Relaxed structures: GdSeO3Cl

In GdSeO3Cl, one O atom in 12 (2-fold site) was replaced by N, F or P. All runs used one cell of 24 atoms, in which the atoms and the lattice relaxed.

GdSeO3Cl (Pnma), spin-polarized, relaxed in r2SCANh:
{"group": "Pnma", "cell": {"a": 7.351, "b": 7.029, "c": 8.888}, "sites": [["Cl", "4c", 0.059, 0.75, 0.6834], ["Gd", "4c", 0.1079, 0.25, 0.0382], ["O", "4c", 0.2487, 0.75, 0.3161], ["O", "8d", 0.1423, 0.5749, 0.0696], ["Se", "4c", 0.2132, 0.25, 0.6314]]}

GdSeO3Cl (Pnma), spin-polarized, relaxed in HSE06:
{"group": "Pnma", "cell": {"a": 7.523, "b": 7.051, "c": 8.85}, "sites": [["Cl", "4c", 0.0687, 0.75, 0.6862], ["Gd", "4c", 0.1067, 0.25, 0.038], ["O", "4c", 0.2494, 0.25, 0.8164], ["O", "8d", 0.1381, 0.5754, 0.071], ["Se", "4c", 0.2195, 0.25, 0.63]]}

N substituting for O (2-fold site) in GdSeO3Cl (Pnma), 1 in 12, spin-polarized, relaxed in PBEsol:
24
Lattice="0 -7.0274 0 -7.1704 0 0.0521 0.0625 0 -8.9335" pbc="T T T"
Gd -0.679 -1.757 -8.589
O -0.936 -6.51 -8.401
O -0.936 -4.031 -8.401
Se -1.968 -5.271 -7.699
O -5.329 -5.271 -7.276
Cl -3.13 -1.757 -7.29
N -1.746 -5.271 -6.026
Cl -6.787 -1.757 -6.02
Se -5.691 -5.271 -5.634
O -4.641 -6.508 -5.017
O -4.641 -4.033 -5.017
Gd -4.334 -1.757 -4.812
Gd -2.861 -5.271 -4.003
O -2.56 -2.999 -3.821
O -2.56 -0.515 -3.821
Se -1.483 -1.757 -3.262
Cl -0.336 -5.271 -2.905
O -5.365 -1.757 -2.825
O -1.796 -1.757 -1.609
Cl -3.865 -5.271 -1.457
Se -5.042 -1.757 -1.171
O -6.11 -2.996 -0.588
O -6.11 -0.517 -0.588
Gd -6.39 -5.271 -0.346

N substituting for O (2-fold site) in GdSeO3Cl (Pnma), 1 in 12, spin-polarized, relaxed in r2SCAN:
24
Lattice="0 -7.0481 0 -7.319 0 0.0486 0.0591 0 -8.9762" pbc="T T T"
Gd -0.708 -1.762 -8.634
O -0.945 -6.521 -8.415
O -0.945 -4.052 -8.415
Se -2.001 -5.286 -7.773
O -5.426 -5.286 -7.304
Cl -3.159 -1.762 -7.293
N -1.811 -5.286 -6.087
Cl -6.876 -1.762 -6.083
Se -5.752 -5.286 -5.665
O -4.704 -6.52 -5.067
O -4.704 -4.052 -5.067
Gd -4.427 -1.762 -4.82
Gd -2.908 -5.286 -4.025
O -2.628 -3 -3.811
O -2.628 -0.524 -3.811
Se -1.555 -1.762 -3.269
Cl -0.383 -5.286 -2.886
O -5.48 -1.762 -2.828
O -1.834 -1.762 -1.62
Cl -4.016 -5.286 -1.525
Se -5.193 -1.762 -1.177
O -6.258 -2.997 -0.612
O -6.258 -0.527 -0.612
Gd -6.518 -5.286 -0.335

N substituting for O (2-fold site) in GdSeO3Cl (Pnma), 1 in 12, spin-polarized, relaxed in r2SCANh:
24
Lattice="0 -7.0343 0 -7.3358 0 0.0465 0.0568 0 -8.9609" pbc="T T T"
Gd -0.716 -1.759 -8.625
O -0.951 -6.505 -8.397
O -0.951 -4.047 -8.397
Se -2.003 -5.276 -7.774
O -5.446 -5.276 -7.283
Cl -3.159 -1.759 -7.273
N -1.817 -5.276 -6.089
Cl -6.88 -1.759 -6.084
Se -5.756 -5.276 -5.648
O -4.711 -6.504 -5.063
O -4.711 -4.047 -5.063
Gd -4.441 -1.759 -4.806
Gd -2.91 -5.276 -4.025
O -2.636 -2.991 -3.801
O -2.636 -0.527 -3.801
Se -1.568 -1.759 -3.269
Cl -0.396 -5.276 -2.87
O -5.491 -1.759 -2.815
O -1.834 -1.759 -1.627
Cl -4.041 -5.276 -1.538
Se -5.214 -1.759 -1.17
O -6.274 -2.988 -0.614
O -6.274 -0.529 -0.614
Gd -6.53 -5.276 -0.328

N substituting for O (2-fold site) in GdSeO3Cl (Pnma), 1 in 12, spin-polarized, relaxed in HSE06:
24
Lattice="0 -7.0549 0 -7.5452 0 0.0448 0.0569 0 -8.9088" pbc="T T T"
Gd -0.727 -1.764 -8.575
O -0.943 -6.52 -8.332
O -0.943 -4.062 -8.332
Se -2.016 -5.291 -7.754
O -5.618 -5.291 -7.244
Cl -3.163 -1.764 -7.2
N -1.905 -5.291 -6.063
Cl -6.987 -1.764 -6.079
Se -5.863 -5.291 -5.599
O -4.806 -6.52 -5.047
O -4.806 -4.062 -5.047
Gd -4.553 -1.764 -4.776
Gd -3.003 -5.291 -4.002
O -2.745 -2.996 -3.763
O -2.745 -0.532 -3.763
Se -1.667 -1.764 -3.262
Cl -0.493 -5.291 -2.829
O -5.632 -1.764 -2.803
Cl -4.246 -5.291 -1.558
O -1.871 -1.764 -1.612
Se -5.419 -1.764 -1.151
O -6.491 -2.994 -0.626
O -6.491 -0.534 -0.626
Gd -6.729 -5.291 -0.324

F substituting for O (2-fold site) in GdSeO3Cl (Pnma), 1 in 12, spin-polarized, relaxed in PBEsol:
24
Lattice="0 -7.0323 0 -7.2452 0 -0.0354 -0.043 0 -8.9563" pbc="T T T"
Gd -0.817 -1.758 -8.604
O -1.17 -6.528 -8.457
O -1.17 -4.021 -8.457
Se -2.298 -5.274 -8.144
O -5.511 -5.274 -7.344
Cl -3.257 -1.758 -7.341
Cl -6.851 -1.758 -6.163
Se -5.727 -5.274 -5.667
F -1.467 -5.274 -5.735
O -4.626 -6.517 -5.158
O -4.626 -4.031 -5.158
Gd -4.411 -1.758 -4.835
Gd -2.821 -5.274 -4.149
O -2.627 -2.994 -3.835
O -2.627 -0.523 -3.835
Se -1.543 -1.758 -3.28
O -5.481 -1.758 -2.864
Cl -0.462 -5.274 -2.73
Cl -4.132 -5.274 -1.718
O -1.817 -1.758 -1.616
Se -5.143 -1.758 -1.212
O -6.203 -3 -0.615
O -6.203 -0.516 -0.615
Gd -6.469 -5.274 -0.368

F substituting for O (2-fold site) in GdSeO3Cl (Pnma), 1 in 12, spin-polarized, relaxed in r2SCAN:
24
Lattice="0 -7.059 0 -7.3868 0 -0.0302 -0.0373 0 -8.9868" pbc="T T T"
Gd -0.829 -1.765 -8.646
O -1.163 -6.544 -8.473
O -1.163 -4.045 -8.473
Se -2.289 -5.294 -8.197
O -5.611 -5.294 -7.349
Cl -3.265 -1.765 -7.33
Cl -6.941 -1.765 -6.21
Se -5.796 -5.294 -5.679
F -1.498 -5.294 -5.747
O -4.7 -6.535 -5.189
O -4.7 -4.054 -5.189
Gd -4.503 -1.765 -4.838
Gd -2.869 -5.294 -4.168
O -2.694 -2.997 -3.826
O -2.694 -0.532 -3.826
Se -1.613 -1.765 -3.292
O -5.587 -1.765 -2.857
Cl -0.518 -5.294 -2.701
Cl -4.266 -5.294 -1.76
O -1.853 -1.765 -1.633
Se -5.281 -1.765 -1.21
O -6.338 -3.003 -0.63
O -6.338 -0.527 -0.63
Gd -6.582 -5.294 -0.355

F substituting for O (2-fold site) in GdSeO3Cl (Pnma), 1 in 12, spin-polarized, relaxed in r2SCANh:
24
Lattice="0 -7.0452 0 -7.4008 0 -0.027 -0.0335 0 -8.9699" pbc="T T T"
Gd -0.829 -1.761 -8.638
O -1.156 -6.528 -8.454
O -1.156 -4.039 -8.454
Se -2.276 -5.284 -8.187
O -5.622 -5.284 -7.322
Cl -3.256 -1.761 -7.307
Cl -6.944 -1.761 -6.205
Se -5.8 -5.284 -5.66
F -1.501 -5.284 -5.737
O -4.709 -6.519 -5.177
O -4.709 -4.049 -5.177
Gd -4.515 -1.761 -4.823
Gd -2.873 -5.284 -4.162
O -2.7 -2.988 -3.817
O -2.7 -0.534 -3.817
Se -1.624 -1.761 -3.292
O -5.592 -1.761 -2.841
Cl -0.529 -5.284 -2.686
Cl -4.282 -5.284 -1.761
O -1.853 -1.761 -1.64
Se -5.298 -1.761 -1.2
O -6.35 -2.994 -0.63
O -6.35 -0.529 -0.63
Gd -6.589 -5.284 -0.345

F substituting for O (2-fold site) in GdSeO3Cl (Pnma), 1 in 12, spin-polarized, relaxed in HSE06:
24
Lattice="0 -7.069 0 -7.5544 0 0.0016 0.0009 0 -8.9671" pbc="T T T"
Gd -0.793 -1.767 -8.645
O -1.095 -6.547 -8.45
O -1.095 -4.057 -8.45
Se -2.217 -5.302 -8.214
O -5.704 -5.302 -7.305
Cl -3.204 -1.767 -7.248
Cl -7.003 -1.767 -6.207
F -1.601 -5.302 -5.708
Se -5.87 -5.302 -5.643
O -4.787 -6.537 -5.156
O -4.787 -4.067 -5.156
Gd -4.591 -1.767 -4.805
Gd -2.948 -5.302 -4.125
O -2.781 -2.995 -3.784
O -2.781 -0.539 -3.784
Se -1.699 -1.767 -3.285
O -5.684 -1.767 -2.83
Cl -0.578 -5.302 -2.666
Cl -4.391 -5.302 -1.72
O -1.881 -1.767 -1.628
Se -5.441 -1.767 -1.181
O -6.5 -2.999 -0.633
O -6.5 -0.535 -0.633
Gd -6.713 -5.302 -0.331

P substituting for O (2-fold site) in GdSeO3Cl (Pnma), 1 in 12, spin-polarized, relaxed in PBEsol:
24
Lattice="0 -7.008 0 -7.7073 0 0.0667 0.0837 0 -8.9181" pbc="T T T"
O -1.087 -6.522 -8.562
O -1.087 -3.99 -8.562
Gd -0.698 -1.752 -8.577
Se -2.135 -5.256 -7.929
O -5.75 -5.256 -7.259
Cl -3.032 -1.752 -7.056
Cl -6.996 -1.752 -6.133
P -1.278 -5.256 -5.876
Se -5.915 -5.256 -5.585
O -4.795 -6.499 -5.068
O -4.795 -4.013 -5.068
Gd -4.592 -1.752 -4.753
Gd -3.204 -5.256 -3.822
O -2.835 -2.993 -3.717
O -2.835 -0.511 -3.717
Se -1.721 -1.752 -3.233
Cl -0.608 -5.256 -2.787
O -5.724 -1.752 -2.799
O -1.905 -1.752 -1.572
Cl -4.537 -5.256 -1.509
Se -5.581 -1.752 -1.12
O -6.69 -2.991 -0.616
O -6.69 -0.513 -0.616
Gd -6.993 -5.256 -0.278

P substituting for O (2-fold site) in GdSeO3Cl (Pnma), 1 in 12, spin-polarized, relaxed in r2SCAN:
24
Lattice="0 -7.0386 0 -7.8255 0 0.07 0.0883 0 -8.9658" pbc="T T T"
O -1.079 -6.543 -8.6
O -1.079 -4.015 -8.6
Gd -0.711 -1.76 -8.641
Se -2.125 -5.279 -7.996
O -5.825 -5.279 -7.273
Cl -3.045 -1.76 -7.063
Cl -7.062 -1.76 -6.203
P -1.31 -5.279 -5.928
Se -5.969 -5.279 -5.606
O -4.862 -6.519 -5.102
O -4.862 -4.039 -5.102
Gd -4.677 -1.76 -4.764
Gd -3.236 -5.279 -3.853
O -2.902 -2.997 -3.706
O -2.902 -0.523 -3.706
Se -1.79 -1.76 -3.248
Cl -0.65 -5.279 -2.753
O -5.823 -1.76 -2.798
Cl -4.636 -5.279 -1.552
O -1.936 -1.76 -1.593
Se -5.695 -1.76 -1.126
O -6.796 -2.996 -0.634
O -6.796 -0.523 -0.634
Gd -7.077 -5.279 -0.267

P substituting for O (2-fold site) in GdSeO3Cl (Pnma), 1 in 12, spin-polarized, relaxed in r2SCANh:
24
Lattice="0 -7.0255 0 -7.8545 0 0.0718 0.091 0 -8.9413" pbc="T T T"
O -1.071 -6.527 -8.572
O -1.071 -4.012 -8.572
Gd -0.712 -1.756 -8.626
Se -2.112 -5.269 -7.98
O -5.849 -5.269 -7.243
Cl -3.036 -1.756 -7.03
Cl -7.073 -1.756 -6.197
P -1.309 -5.269 -5.91
Se -5.982 -5.269 -5.584
O -4.881 -6.503 -5.089
O -4.881 -4.036 -5.089
Gd -4.7 -1.756 -4.746
Gd -3.247 -5.269 -3.846
O -2.923 -2.988 -3.689
O -2.923 -0.525 -3.689
Se -1.813 -1.756 -3.248
O -5.843 -1.756 -2.783
Cl -0.668 -5.269 -2.738
Cl -4.662 -5.269 -1.552
O -1.936 -1.756 -1.598
Se -5.727 -1.756 -1.118
O -6.823 -2.988 -0.636
O -6.823 -0.525 -0.636
Gd -7.099 -5.269 -0.262

P substituting for O (2-fold site) in GdSeO3Cl (Pnma), 1 in 12, spin-polarized, relaxed in HSE06:
24
Lattice="0 -7.0441 0 -7.9904 0 0.0829 0.1054 0 -8.9264" pbc="T T T"
Gd -0.694 -1.761 -8.625
O -1.006 -6.539 -8.51
O -1.006 -4.027 -8.51
Se -2.052 -5.283 -7.934
O -5.956 -5.283 -7.237
Cl -3.022 -1.761 -6.992
Cl -7.144 -1.761 -6.206
P -1.301 -5.283 -5.835
Se -6.062 -5.283 -5.577
O -4.958 -6.515 -5.092
O -4.958 -4.051 -5.092
Gd -4.78 -1.761 -4.748
Gd -3.326 -5.283 -3.841
O -3.017 -2.993 -3.659
O -3.017 -0.529 -3.659
Se -1.904 -1.761 -3.238
O -5.95 -1.761 -2.801
Cl -0.748 -5.283 -2.706
O -1.979 -1.761 -1.584
Cl -4.752 -5.283 -1.539
Se -5.862 -1.761 -1.136
O -6.958 -2.992 -0.665
O -6.958 -0.53 -0.665
Gd -7.209 -5.283 -0.272
